Computed properties of TaNb3As2N2 (Cm)

TaNb3As2N2 was derived from TaNb3As2P2 (Cm; itself made from NbP by substitution) by replacing P by N.

Structure relaxed by PBEsol in the program Quantum ESPRESSO. Relaxed separately: the machine-learned potential PET-OMAD-S.

Computing times, on virtual CPUs of a shared server
Method | k-points | One run
PBEsol (Quantum ESPRESSO) | 7×7×4 | 5.4 min on 8 CPUs
PET-OMAD-S | n/a | under 1 s on 1 CPU
One run is the wall time to compute the 8-atom cell from scratch, at fixed geometry with those k-points, plus any analysis of its bands, orbitals and charges, which differs between methods.

data_TaNb3As2N2
_symmetry_space_group_name_H-M 'Cm'
_symmetry_Int_Tables_number 8
_cell_length_a 11.314
_cell_length_b 3.095
_cell_length_c 6.539
_cell_angle_alpha 90
_cell_angle_beta 105.75
_cell_angle_gamma 90
loop_
_atom_site_label
_atom_site_fract_x
_atom_site_fract_y
_atom_site_fract_z
N1 0.0851 0 0.553
N2 0.8274 0 0.6608
As1 0.0834 0 0.0367
As2 0.8314 0 0.1611
Nb1 0.5138 0 0.2954
Nb2 0.2482 0 0.4065
Nb3 0.4925 0 0.7203
Ta1 0.2487 0 0.8314

Ta has 3 As at 2.58 to 2.61 and 3 N at 2.22 to 2.23 Å.

At 0 K, PET-OMAD-S finds no imaginary vibration in a supercell of 16 atoms.

Formation energy (eV/atom): PBEsol gives −0.794, PET-OMAD-S gives −0.811
Volume per atom (Å³): PBEsol gives 13.77, PET-OMAD-S gives 13.81
Bulk modulus (GPa): PET-OMAD-S gives 222

It has no band gap in PBEsol.